Relaxed structures: Ga4B3As7

One point defect at a time was put into Ga4B3As7: Ga vacancy (site 1 of 4); Ga vacancy (site 3 of 4); As vacancy (site 6 of 7). The perfect cell has 42 atoms. Its lattice was held, and the atoms relaxed.

Ga4B3As7 (Cm), relaxed in r2SCAN:
{"group": "Cm", "cell": {"a": 6.486, "b": 3.745, "c": 21.785, "beta": 95.7}, "sites": [["As", "2a", 0.0375, 0.5, 0.6127], ["As", "2a", 0.1104, 0, 0.3312], ["As", "2a", 0.1833, 0.5, 0.0497], ["As", "2a", 0.246, 0, 0.738], ["As", "2a", 0.3189, 0.5, 0.4565], ["As", "2a", 0.3917, 0, 0.175], ["As", "2a", 0.4648, 0.5, 0.8945], ["B", "2a", 0.0693, 0.5, 0.708], ["B", "2a", 0.1422, 0, 0.4265], ["B", "2a", 0.215, 0.5, 0.145], ["Ga", "2a", 0.002, 0, 0.006], ["Ga", "2a", 0.2835, 0, 0.8506], ["Ga", "2a", 0.3563, 0.5, 0.5689], ["Ga", "2a", 0.4292, 0, 0.2874]]}

Ga4B3As7 (Cm), relaxed in PBEsol:
{"group": "Cm", "cell": {"a": 6.457, "b": 3.728, "c": 21.761, "beta": 95.68}, "sites": [["As", "2a", 0.0353, 0, 0.1054], ["As", "2a", 0.1084, 0.5, 0.8252], ["As", "2a", 0.1813, 0, 0.5439], ["As", "2a", 0.2542, 0.5, 0.2626], ["As", "2a", 0.3164, 0, 0.9497], ["As", "2a", 0.3894, 0.5, 0.6683], ["As", "2a", 0.4624, 0, 0.387], ["B", "2a", 0.2848, 0, 0.8545], ["B", "2a", 0.3577, 0.5, 0.5732], ["B", "2a", 0.4307, 0, 0.2918], ["Ga", "2a", 0.0709, 0.5, 0.7128], ["Ga", "2a", 0.1439, 0, 0.4315], ["Ga", "2a", 0.2168, 0.5, 0.15], ["Ga", "2a", 0.4979, 0.5, 0.9941]]}

A neutral Ga vacancy (site 1 of 4) in Ga4B3As7 (Cm), 42-atom cell, relaxed in r2SCAN:
41
Lattice="5.6169 -3.2429 0 5.6169 3.2429 0 -1.8723 1.081 21.6773" pbc="T T T"
Ga 3.745 0.002 0.2
Ga 7.488 -0.002 0.2
As 4.001 -2.31 1.033
As 1.608 0.928 1.033
As 5.617 1.386 1.033
B 3.773 -2.178 3.083
B 1.849 1.065 3.081
B 5.618 1.109 3.081
As 1.879 -1.085 3.754
As 5.618 -1.075 3.754
As 3.74 2.158 3.754
Ga 1.878 -1.084 6.191
Ga 5.617 -1.076 6.19
Ga 3.741 2.159 6.19
As 0 0 7.159
As 3.745 0 7.169
As 7.489 -0.001 7.169
B 0.001 -0.001 9.228
B 3.746 -0.001 9.233
B 7.491 -0.001 9.233
As 3.747 -2.163 9.885
As 1.873 1.08 9.884
As 5.618 1.081 9.884
Ga 3.746 -2.163 12.324
Ga 1.871 1.08 12.322
Ga 5.617 1.082 12.322
As 1.872 -1.081 13.289
As 5.617 -1.079 13.289
As 3.743 2.161 13.289
B 1.875 -1.082 15.359
B 5.615 -1.082 15.359
B 3.745 2.164 15.359
As -0.003 0.002 16.016
As 3.745 -0.003 16.016
As 7.492 0.001 16.016
Ga 3.743 -0.11 18.47
Ga -0.097 0.056 18.472
Ga 7.584 0.057 18.47
As 1.871 1.083 19.417
As 5.615 1.081 19.417
As 3.742 -2.161 19.694

A neutral Ga vacancy (site 1 of 4) in Ga4B3As7 (Cm), 42-atom cell, relaxed in PBEsol:
41
Lattice="5.5916 -3.2283 0 5.5916 3.2283 0 -1.8639 1.0761 21.654" pbc="T T T"
Ga 3.727 0 0.216
Ga 7.455 0.001 0.216
As 4.023 -2.323 1.021
As 1.567 0.906 1.02
As 5.59 1.418 1.02
B 3.755 -2.168 3.07
B 1.838 1.061 3.069
B 5.592 1.106 3.069
As 1.873 -1.081 3.726
As 5.592 -1.066 3.727
As 3.719 2.147 3.727
Ga 1.869 -1.079 6.165
Ga 5.592 -1.069 6.166
Ga 3.722 2.149 6.166
As 0 0 7.154
As 3.728 0 7.167
As 7.456 0 7.167
B 0.001 0 9.22
B 3.729 -0.001 9.227
B 7.457 -0.001 9.227
As 3.731 -2.154 9.865
As 1.864 1.075 9.862
As 5.593 1.077 9.862
Ga 3.729 -2.153 12.307
Ga 1.863 1.075 12.301
Ga 5.592 1.077 12.301
As 1.862 -1.075 13.288
As 5.594 -1.074 13.288
As 3.727 2.149 13.288
B 1.866 -1.078 15.354
B 5.591 -1.077 15.354
B 3.728 2.153 15.354
As -0.005 0.003 15.998
As 3.728 -0.007 15.998
As 7.462 0.003 15.998
Ga 3.726 -0.129 18.453
Ga -0.113 0.065 18.453
Ga 7.566 0.066 18.453
As 1.863 1.077 19.407
As 5.59 1.077 19.407
As 3.727 -2.152 19.75

A neutral Ga vacancy (site 3 of 4) in Ga4B3As7 (Cm), 42-atom cell, spin-polarized, relaxed in r2SCAN:
41
Lattice="5.6169 -3.2429 0 5.6169 3.2429 0 -1.8723 1.081 21.6773" pbc="T T T"
Ga 0 0 0.117
Ga 3.744 0 0.117
Ga 7.489 0 0.102
As 1.872 1.084 1.078
As 5.619 1.079 1.078
As 9.359 1.079 1.078
B 1.873 1.083 3.15
B 5.619 1.08 3.149
B 9.36 1.079 3.15
As 1.872 -1.081 3.805
As 5.617 -1.081 3.805
As 3.745 2.162 3.805
Ga 1.873 -1.08 6.254
Ga 5.616 -1.083 6.254
Ga 3.742 2.163 6.255
As 3.749 0.003 7.224
As 7.483 0.004 7.225
As 5.616 3.237 7.224
B 3.767 0.012 9.303
B 7.469 0.012 9.304
B 5.618 3.218 9.303
As 3.745 -2.162 9.937
As 1.873 1.08 9.937
As 5.617 1.081 9.997
Ga 3.745 -2.162 12.407
Ga 1.872 1.08 12.407
As 5.618 -0.77 13.221
As 4.012 2.008 13.221
As 7.221 2.006 13.221
B 5.617 -1.039 15.28
B 3.781 2.141 15.281
B 7.454 2.141 15.28
As 0.001 0.007 15.951
As 3.739 -0.004 15.951
As 7.495 -0.004 15.952
Ga -0.001 0.009 18.395
Ga 3.736 -0.004 18.395
Ga 7.496 -0.004 18.395
As 3.744 -2.162 19.38
As 1.872 1.082 19.38
As 5.615 1.082 19.358

A neutral Ga vacancy (site 3 of 4) in Ga4B3As7 (Cm), 42-atom cell, spin-polarized, relaxed in PBEsol:
41
Lattice="5.5916 -3.2283 0 5.5916 3.2283 0 -1.8639 1.0761 21.654" pbc="T T T"
Ga 0 0 0.114
Ga 3.727 0 0.114
Ga 7.455 0 0.095
As 1.863 1.08 1.093
As 5.595 1.074 1.094
As 9.315 1.074 1.093
B 1.865 1.078 3.161
B 5.594 1.075 3.16
B 9.318 1.075 3.161
As 1.864 -1.076 3.802
As 5.592 -1.076 3.802
As 3.728 2.152 3.802
Ga 1.869 -1.072 6.252
Ga 5.59 -1.082 6.252
Ga 3.721 2.156 6.252
As 3.735 0.006 7.244
As 7.445 0.006 7.245
As 5.591 3.219 7.244
B 3.751 0.012 9.316
B 7.435 0.012 9.318
B 5.593 3.202 9.316
As 3.729 -2.152 9.929
As 1.865 1.075 9.929
As 5.592 1.076 10.03
Ga 3.728 -2.151 12.399
Ga 1.863 1.075 12.399
As 5.592 -0.721 13.189
As 4.032 1.977 13.189
As 7.148 1.974 13.189
B 5.593 -1.037 15.246
B 3.764 2.131 15.247
B 7.422 2.132 15.246
As 0.001 0.011 15.9
As 3.719 -0.006 15.9
As 7.467 -0.006 15.9
Ga 0 0.011 18.345
Ga 3.718 -0.005 18.345
Ga 7.464 -0.005 18.345
As 5.591 1.077 19.33
As 3.727 -2.152 19.356
As 1.863 1.077 19.356

A neutral As vacancy (site 6 of 7) in Ga4B3As7 (Cm), 42-atom cell, relaxed in r2SCAN:
41
Lattice="5.6169 -3.2429 0 5.6169 3.2429 0 -1.8723 1.081 21.6773" pbc="T T T"
Ga 3.746 0.012 0.221
Ga 7.502 -0.007 0.221
Ga 5.607 3.236 0.221
As 3.746 -2.154 1.235
As 1.866 1.076 1.235
As 5.626 1.076 1.234
B 3.747 -2.097 3.311
B 1.817 1.047 3.311
B 5.678 1.046 3.311
Ga 3.747 2.16 3.689
As 1.874 -1.082 3.914
As 5.619 -1.082 3.914
Ga 1.87 -1.08 6.367
Ga 5.615 -1.08 6.367
As 7.739 -0.144 7.167
As 3.743 0.294 7.166
As 5.361 3.097 7.166
B 3.743 0.043 9.219
B 7.523 -0.02 9.22
B 5.579 3.223 9.219
As 3.743 -2.155 9.896
As 1.865 1.079 9.896
As 5.621 1.079 9.897
Ga 3.744 -2.157 12.335
Ga 1.868 1.079 12.335
Ga 5.62 1.079 12.336
As 1.872 -1.08 13.332
As 5.616 -1.081 13.332
As 3.745 2.162 13.324
B 1.872 -1.081 15.398
B 5.617 -1.081 15.398
B 3.745 2.162 15.394
As 3.745 0.001 16.055
As 7.49 -0.001 16.05
As 5.616 3.242 16.055
Ga 3.745 0 18.506
Ga 7.49 -0.001 18.497
Ga 5.617 3.242 18.506
As 1.872 1.084 19.471
As 5.621 1.079 19.471
As 9.359 1.08 19.471

A neutral As vacancy (site 6 of 7) in Ga4B3As7 (Cm), 42-atom cell, relaxed in PBEsol:
41
Lattice="5.5916 -3.2283 0 5.5916 3.2283 0 -1.8639 1.0761 21.654" pbc="T T T"
Ga 3.734 0.01 0.224
Ga 7.476 -0.012 0.224
Ga 5.586 3.218 0.224
As 3.735 -2.148 1.264
As 1.864 1.067 1.264
As 5.607 1.067 1.261
B 3.735 -2.084 3.33
B 1.809 1.036 3.33
B 5.66 1.036 3.328
Ga 3.74 2.145 3.694
As 1.87 -1.08 3.916
As 5.598 -1.079 3.916
Ga 1.859 -1.072 6.37
Ga 5.585 -1.074 6.37
As 7.736 -0.162 7.156
As 3.722 0.342 7.151
As 5.293 3.062 7.151
B 3.723 0.047 9.203
B 7.486 -0.018 9.207
B 5.549 3.209 9.203
As 3.723 -2.138 9.865
As 1.849 1.073 9.865
As 5.595 1.074 9.867
Ga 3.724 -2.143 12.305
Ga 1.855 1.075 12.305
Ga 5.594 1.075 12.306
As 1.861 -1.074 13.321
As 5.588 -1.074 13.321
As 3.725 2.154 13.308
B 1.863 -1.075 15.382
B 5.59 -1.075 15.382
B 3.726 2.153 15.375
As 3.727 0.002 16.023
As 7.456 0 16.018
As 5.59 3.228 16.023
Ga 3.728 0.001 18.473
Ga 7.457 -0.001 18.463
Ga 5.591 3.227 18.473
As 1.863 1.079 19.455
As 5.596 1.073 19.455
As 9.317 1.075 19.455
